Relaxed structures: TlInSe2

In TlInSe2, every Se atom was replaced by S or Te. Each began in the structure of TlInSe2, and the atoms and the lattice relaxed within its symmetry.

TlInSe2 (I4/mcm), relaxed in LDA (SIESTA):
{"group": "I4/mcm", "cell": {"a": 7.866, "c": 6.772}, "sites": [["In", "4b", 0, 0.5, 0.25], ["Se", "8h", 0.18, 0.32, 0], ["Tl", "4a", 0, 0, 0.25]]}

TlInS2 (I4/mcm), relaxed in LDA (SIESTA):
{"group": "I4/mcm", "cell": {"a": 7.583, "c": 6.589}, "sites": [["In", "4b", 0, 0.5, 0.25], ["S", "8h", 0.175, 0.325, 0], ["Tl", "4a", 0, 0, 0.25]]}

TlInTe2 (I4/mcm), relaxed in LDA (SIESTA):
{"group": "I4/mcm", "cell": {"a": 8.276, "c": 7.085}, "sites": [["In", "4b", 0, 0.5, 0.25], ["Te", "8h", 0.1877, 0.3123, 0], ["Tl", "4a", 0, 0, 0.25]]}

TlInTe2 (I4/mcm), held on the lattice of TlInSe2, relaxed in LDA (SIESTA):
{"group": "I4/mcm", "cell": {"a": 7.866, "c": 6.772}, "sites": [["In", "4b", 0, 0.5, 0.25], ["Te", "8h", 0.1985, 0.3015, 0], ["Tl", "4a", 0, 0, 0.25]]}
